Relaxed structures: ZrTaSeTe3

Superlattices of ZrTaSeTe3 and ZrTaSTe3 were built with (0001) interfaces. Each has n planes of Se and then n of S, and n was varied. Indices refer to the conventional cell of the ordered crystal (P3m1). Each stands free: its atoms and lattice relaxed, so the two kinds of layer share one in-plane lattice. The two pure crystals are given unstrained, in the same structure.

ZrTaSeTe3 (P3m1), relaxed in r2SCAN+D3(BJ) (VASP):
{"group": "P3m1", "cell": {"a": 3.787, "c": 13.304}, "sites": [["Se", "1a", 0, 0, 0.6293], ["Ta", "1b", "1/3", "2/3", 0.9951], ["Te", "1a", 0, 0, 0.1271], ["Te", "1c", "2/3", "1/3", 0.3718], ["Te", "1c", "2/3", "1/3", 0.8627], ["Zr", "1b", "1/3", "2/3", 0.5141]]}

ZrTaSeTe3 (P3m1), relaxed in rev-vdW-DF2 (VASP):
{"group": "P3m1", "cell": {"a": 3.757, "c": 13.241}, "sites": [["Se", "1a", 0, 0, 0.6324], ["Ta", "1b", "1/3", "2/3", 0.9953], ["Te", "1a", 0, 0, 0.1304], ["Te", "1c", "2/3", "1/3", 0.3685], ["Te", "1c", "2/3", "1/3", 0.8596], ["Zr", "1b", "1/3", "2/3", 0.5139]]}

Zr2Ta2SeSTe6 (P3m1), 1 + 1 superlattice, relaxed in rev-vdW-DF2 (VASP):
{"group": "P3m1", "cell": {"a": 3.744, "c": 26.394}, "sites": [["S", "1b", "1/3", "2/3", 0.313], ["Se", "1b", "1/3", "2/3", 0.8162], ["Ta", "1a", 0, 0, 0.4958], ["Ta", "1a", 0, 0, 0.9984], ["Te", "1b", "1/3", "2/3", 0.0665], ["Te", "1b", "1/3", "2/3", 0.5637], ["Te", "1c", "2/3", "1/3", 0.1876], ["Te", "1c", "2/3", "1/3", 0.4274], ["Te", "1c", "2/3", "1/3", 0.6833], ["Te", "1c", "2/3", "1/3", 0.9301], ["Zr", "1a", 0, 0, 0.2614], ["Zr", "1a", 0, 0, 0.7565]]}

Zr2Ta2SeSTe6 (P3m1), 2 + 2 superlattice, relaxed in r2SCAN+D3(BJ) (VASP):
{"group": "P3m1", "cell": {"a": 3.772, "c": 52.983}, "sites": [["S", "1b", "1/3", "2/3", 0.1565], ["S", "1b", "1/3", "2/3", 0.4052], ["Se", "1b", "1/3", "2/3", 0.6567], ["Se", "1b", "1/3", "2/3", 0.908], ["Ta", "1a", 0, 0, 0.2485], ["Ta", "1a", 0, 0, 0.4972], ["Ta", "1a", 0, 0, 0.7485], ["Ta", "1a", 0, 0, 0.9998], ["Te", "1b", "1/3", "2/3", 0.0331], ["Te", "1b", "1/3", "2/3", 0.2818], ["Te", "1b", "1/3", "2/3", 0.5305], ["Te", "1b", "1/3", "2/3", 0.7817], ["Te", "1c", "2/3", "1/3", 0.0953], ["Te", "1c", "2/3", "1/3", 0.2151], ["Te", "1c", "2/3", "1/3", 0.3439], ["Te", "1c", "2/3", "1/3", 0.4638], ["Te", "1c", "2/3", "1/3", 0.5918], ["Te", "1c", "2/3", "1/3", 0.7151], ["Te", "1c", "2/3", "1/3", 0.8431], ["Te", "1c", "2/3", "1/3", 0.9664], ["Zr", "1a", 0, 0, 0.1314], ["Zr", "1a", 0, 0, 0.38], ["Zr", "1a", 0, 0, 0.6276], ["Zr", "1a", 0, 0, 0.8789]]}

Zr2Ta2SeSTe6 (P3m1), 2 + 2 superlattice, relaxed in rev-vdW-DF2 (VASP):
{"group": "P3m1", "cell": {"a": 3.744, "c": 52.713}, "sites": [["S", "1b", "1/3", "2/3", 0.1574], ["S", "1b", "1/3", "2/3", 0.4057], ["Se", "1b", "1/3", "2/3", 0.6574], ["Se", "1b", "1/3", "2/3", 0.909], ["Ta", "1a", 0, 0, 0.0001], ["Ta", "1a", 0, 0, 0.2486], ["Ta", "1a", 0, 0, 0.497], ["Ta", "1a", 0, 0, 0.7485], ["Te", "1b", "1/3", "2/3", 0.0341], ["Te", "1b", "1/3", "2/3", 0.2826], ["Te", "1b", "1/3", "2/3", 0.531], ["Te", "1b", "1/3", "2/3", 0.7826], ["Te", "1c", "2/3", "1/3", 0.0946], ["Te", "1c", "2/3", "1/3", 0.2143], ["Te", "1c", "2/3", "1/3", 0.343], ["Te", "1c", "2/3", "1/3", 0.4628], ["Te", "1c", "2/3", "1/3", 0.5908], ["Te", "1c", "2/3", "1/3", 0.7143], ["Te", "1c", "2/3", "1/3", 0.8424], ["Te", "1c", "2/3", "1/3", 0.9659], ["Zr", "1a", 0, 0, 0.1315], ["Zr", "1a", 0, 0, 0.3799], ["Zr", "1a", 0, 0, 0.6274], ["Zr", "1a", 0, 0, 0.8791]]}

ZrTaSTe3 (P3m1), relaxed in r2SCAN+D3(BJ) (VASP):
{"group": "P3m1", "cell": {"a": 3.759, "c": 13.196}, "sites": [["S", "1a", 0, 0, 0.6236], ["Ta", "1b", "1/3", "2/3", 0.9928], ["Te", "1a", 0, 0, 0.1267], ["Te", "1c", "2/3", "1/3", 0.3765], ["Te", "1c", "2/3", "1/3", 0.8584], ["Zr", "1b", "1/3", "2/3", 0.522]]}

ZrTaSTe3 (P3m1), relaxed in rev-vdW-DF2 (VASP):
{"group": "P3m1", "cell": {"a": 3.734, "c": 13.125}, "sites": [["S", "1a", 0, 0, 0.6262], ["Ta", "1b", "1/3", "2/3", 0.9931], ["Te", "1a", 0, 0, 0.1301], ["Te", "1c", "2/3", "1/3", 0.3734], ["Te", "1c", "2/3", "1/3", 0.8554], ["Zr", "1b", "1/3", "2/3", 0.5218]]}
